Relaxed structures: Ge3Sb2Se3Te3

One point defect at a time was put into Ge3Sb2Se3Te3: Sb vacancy (6-fold site); Te vacancy (next to 2 Ge and 3 Sb). The perfect cell has 33 atoms. Its lattice was held, and the atoms relaxed.

Ge3Sb2Se3Te3 (Cm), relaxed in PBEsol (GPAW):
{"group": "Cm", "cell": {"a": 12.967, "b": 5.849, "c": 8.365, "beta": 110.3}, "sites": [["Ge", "2a", 0.0064, 0, 0.4953], ["Ge", "2a", 0.1583, 0.5, 0.3324], ["Ge", "2a", 0.327, 0, 0.6629], ["Sb", "2a", 0.1629, 0.5, 0.8057], ["Sb", "2a", 0.3471, 0, 0.1317], ["Se", "2a", 0.0068, 0.5, 0.0187], ["Se", "2a", 0.1713, 0, 0.8272], ["Se", "2a", 0.4909, 0, 0.5042], ["Te", "2a", 0.1621, 0, 0.343], ["Te", "2a", 0.3251, 0.5, 0.1896], ["Te", "2a", 0.3421, 0.5, 0.6893]]}

A neutral Sb vacancy (6-fold site) in Ge3Sb2Se3Te3 (Cm), 33-atom cell, relaxed in r2SCAN (VASP):
32
Lattice="2.882 0 -8.3606 6.5519 -8.9102 -0.2734 -6.5519 -8.9102 0.2734" pbc="T T T"
Se 2.905 -14.835 -8.062
Se 2.905 -2.986 -8.062
Se 3.004 -8.91 -7.862
Sb 0.484 -14.861 -7.246
Sb 0.484 -2.959 -7.246
Te 6.566 -8.91 -7.068
Sb 0.646 -8.91 -6.89
Te 0.005 -11.894 -6.638
Te 0.005 -5.927 -6.638
Ge 3.957 -14.901 -5.729
Ge 3.957 -2.919 -5.729
Ge 4.13 -8.91 -5.598
Te 4.014 -11.829 -5.488
Te 4.014 -5.991 -5.488
Te -2.688 -8.91 -5.274
Se 1.596 -8.91 -4.417
Ge 7.8 -8.91 -4.389
Ge 1.491 -11.796 -4.318
Ge 1.491 -6.024 -4.318
Se 1.381 -14.805 -4.143
Se 1.381 -3.015 -4.143
Ge 5.196 -11.881 -3.009
Ge 5.196 -5.939 -3.009
Te 5.363 -8.91 -2.856
Ge -1.708 -8.91 -2.753
Te -1.099 -11.789 -2.434
Te -1.099 -6.031 -2.434
Sb 2.736 -14.791 -1.839
Sb 2.736 -3.03 -1.839
Se 2.93 -12.032 -1.589
Se 2.93 -5.789 -1.589
Se -3.866 -8.91 -1.519

A neutral Sb vacancy (6-fold site) in Ge3Sb2Se3Te3 (Cm), 33-atom cell, relaxed in PBEsol (GPAW):
32
Lattice="2.7162 0 -7.9121 6.4815 -8.773 -0.1531 -6.4815 -8.773 0.1531" pbc="T T T"
Se 2.784 -14.486 -7.775
Se 2.784 -3.06 -7.775
Se 2.839 -8.773 -7.621
Sb 0.383 -14.627 -6.811
Sb 0.383 -2.919 -6.811
Te 6.421 -8.773 -6.681
Sb 0.497 -8.773 -6.612
Te -0.08 -11.719 -6.33
Te -0.08 -5.828 -6.33
Ge 3.833 -14.655 -5.31
Te 3.907 -11.668 -5.275
Ge 3.958 -8.773 -5.271
Te 3.907 -5.878 -5.275
Ge 3.833 -2.892 -5.31
Te -2.734 -8.773 -5.164
Se 1.455 -8.773 -4.065
Ge 7.645 -8.773 -4.061
Ge 1.464 -11.588 -3.962
Ge 1.464 -5.958 -3.962
Se 1.249 -14.591 -3.938
Se 1.249 -2.955 -3.938
Ge 5.133 -11.674 -2.777
Ge 5.133 -5.872 -2.777
Ge -1.595 -8.773 -2.656
Te 5.179 -8.773 -2.548
Te -1.166 -11.674 -2.441
Te -1.166 -5.872 -2.441
Sb 2.615 -14.581 -1.548
Se 2.795 -11.835 -1.46
Se 2.795 -5.711 -1.46
Sb 2.615 -2.965 -1.548
Se -3.799 -8.773 -1.374

A neutral Te vacancy (next to 2 Ge and 3 Sb) in Ge3Sb2Se3Te3 (Cm), 33-atom cell, relaxed in r2SCAN (VASP):
32
Lattice="2.882 0 -8.3606 6.5519 -8.9102 -0.2734 -6.5519 -8.9102 0.2734" pbc="T T T"
Se 2.912 -14.783 -8.18
Se 2.912 -3.037 -8.18
Se 2.694 -8.91 -7.974
Sb 7.066 -11.483 -7.695
Sb 7.066 -6.338 -7.695
Sb 0.437 -8.91 -6.761
Te 0.039 -11.98 -6.705
Te 0.039 -5.84 -6.705
Ge 4.031 -14.843 -5.87
Ge 4.031 -2.978 -5.87
Ge 3.728 -8.91 -5.659
Te 3.971 -11.915 -5.521
Te 3.971 -5.905 -5.521
Te -2.705 -8.91 -5.308
Ge 1.465 -12.083 -4.361
Se 1.549 -8.91 -4.37
Ge 1.465 -5.738 -4.361
Se 1.307 -14.801 -4.066
Se 1.307 -3.02 -4.066
Ge -5.034 -8.91 -3.787
Ge 5.193 -11.944 -3.064
Ge 5.193 -5.877 -3.064
Ge -1.584 -8.91 -2.785
Te 5.324 -8.91 -2.7
Te -1.134 -11.86 -2.493
Te -1.134 -5.96 -2.493
Sb 2.751 -14.756 -1.796
Sb 2.751 -3.065 -1.796
Se 2.852 -12.023 -1.599
Se -3.829 -8.91 -1.607
Se 2.852 -5.798 -1.599
Sb 3.433 -8.91 -0.679

A neutral Te vacancy (next to 2 Ge and 3 Sb) in Ge3Sb2Se3Te3 (Cm), 33-atom cell, relaxed in PBEsol (GPAW):
32
Lattice="2.7162 0 -7.9121 6.4815 -8.773 -0.1531 -6.4815 -8.773 0.1531" pbc="T T T"
Se 2.729 -14.55 -7.839
Se 2.729 -2.996 -7.839
Se 2.684 -8.773 -7.691
Sb 6.822 -11.411 -7.069
Sb 6.822 -6.135 -7.069
Sb 0.38 -8.773 -6.49
Te -0.043 -11.799 -6.449
Te -0.043 -5.747 -6.449
Ge 3.866 -14.608 -5.414
Ge 3.866 -2.938 -5.414
Te 3.923 -11.678 -5.302
Ge 3.632 -8.773 -5.27
Te 3.923 -5.868 -5.302
Te -2.707 -8.773 -5.2
Ge 1.462 -11.796 -4.057
Ge 1.462 -5.75 -4.057
Se 1.241 -14.603 -3.981
Se 1.407 -8.773 -4.011
Se 1.241 -2.943 -3.981
Ge -5.048 -8.773 -3.709
Ge 5.129 -11.735 -2.789
Ge 5.129 -5.811 -2.789
Ge -1.579 -8.773 -2.65
Te -1.198 -11.671 -2.485
Te 5.19 -8.773 -2.458
Te -1.198 -5.875 -2.485
Sb 2.617 -14.544 -1.586
Sb 2.617 -3.002 -1.586
Se 2.728 -11.798 -1.506
Se -3.871 -8.773 -1.47
Se 2.728 -5.748 -1.506
Sb 3.264 -8.773 -0.441
